Relaxed structures: Sn2GeTe3

Shear strain was applied to Sn2GeTe3 between [1-100] and [0001]. The strain is the decrease of the right angle between them, in hundredths of a radian. Indices refer to the conventional cell of the ordered crystal (P-3m1). On the cubic axes of the simpler crystal in which Ge and Sn aren't told apart, [0001] is of the type <111> and [1-100] is of the type <211>. Only the atoms relaxed in the strained cells.

Sn2GeTe3 (P-3m1), +1.2% shear strain between [1-100] and [0001], relaxed in PBEsol (GPAW):
{"group": "C2/m", "cell": {"a": 7.512, "b": 4.337, "c": 10.713, "beta": 90.69}, "sites": [["Ge", "2c", 0, 0, 0.5], ["Sn", "4i", 0.1668, 0.5, 0.8256], ["Te", "2a", 0, 0, 0], ["Te", "4i", 0.1664, 0.5, 0.3496]]}

Sn2GeTe3 (P-3m1), +2.4% shear strain between [1-100] and [0001], relaxed in PBEsol (GPAW):
{"group": "C2/m", "cell": {"a": 7.513, "b": 4.337, "c": 10.713, "beta": 91.38}, "sites": [["Ge", "2c", 0, 0, 0.5], ["Sn", "4i", 0.1668, 0.5, 0.8256], ["Te", "2a", 0, 0, 0], ["Te", "4i", 0.1662, 0.5, 0.3496]]}

Sn2GeTe3 (P-3m1), +3.6% shear strain between [1-100] and [0001], relaxed in PBEsol (GPAW):
{"group": "C2/m", "cell": {"a": 7.513, "b": 4.337, "c": 10.714, "beta": 92.06}, "sites": [["Ge", "2c", 0, 0, 0.5], ["Sn", "4i", 0.1668, 0.5, 0.8256], ["Te", "2a", 0, 0, 0], ["Te", "4i", 0.166, 0.5, 0.3496]]}
